Crystal record: V5Pd (Cmmm)

This crystal was built from Nb5Pd (Cmmm) by replacing Nb by V.

We optimised the atoms and lattice with plane-wave r2SCAN, keeping the symmetry. For comparison we relaxed it with the hybrid HSE06, PBEsol and the machine-learned potential MACE-MPA-0.

Computing times, on virtual CPUs of a shared AMD EPYC server
Method | k-points | One run
r2SCAN | 9×9×12 | 59 s on 1 CPU
PBEsol | 9×9×12 | 36 s on 1 CPU
r2SCAN (second run) | 9×9×12 | 43 s on 1 CPU
HSE06 | 7×7×10 | 37 s on 6 CPUs
HSE03 | 7×7×10 | 32 s on 6 CPUs
MACE-MPA-0 | n/a | under 1 s on 1 CPU
One run is the wall time to compute the 6-atom cell from scratch, at fixed geometry with those k-points, plus any analysis of its bands, orbitals and charges, which differs between methods.

HSE06 tends to make a metal's bands too wide and its moments too large, so a GGA is often nearer to measurement. The density of states is a broadened average over interpolated bands, and can be 20% or more from the value at the Fermi level itself.

{"space_group": "Cmmm (No. 65)", "abc_angstrom": [4.373, 12.275, 3.003], "angles": [90, 90, 90], "sites": [["V", "2a", 0, 0, 0], ["V", "4i", 0, 0.3234, 0], ["V", "4j", 0, 0.1645, 0.5], ["Pd", "2c", 0, 0.5, 0.5]]}

Property | r2SCAN | HSE06 | PBEsol | MACE-MPA-0
Formation energy (eV/atom) | −0.104 | −0.140 | −0.107 | −0.093
Volume per atom (Å³) | 13.43 | 13.25 | 13.15 | 13.60
Bulk modulus (GPa) | n/a | n/a | 207 | 185
Density of states at E_F (states/eV per atom) | 0.86 | 0.60 | 0.90 | n/a
Shear modulus (GPa) | n/a | n/a | 79 | 61
Debye temperature from elasticity (K) | n/a | n/a | 457 | 403
Highest phonon at Γ (cm⁻¹) | 292 | 303 | 291 | 249

It has no band gap in r2SCAN, and the states at the Fermi level are mainly V d. It has none in HSE06 or HSE03 either.

At 0 K, r2SCAN finds no imaginary vibration at the zone centre.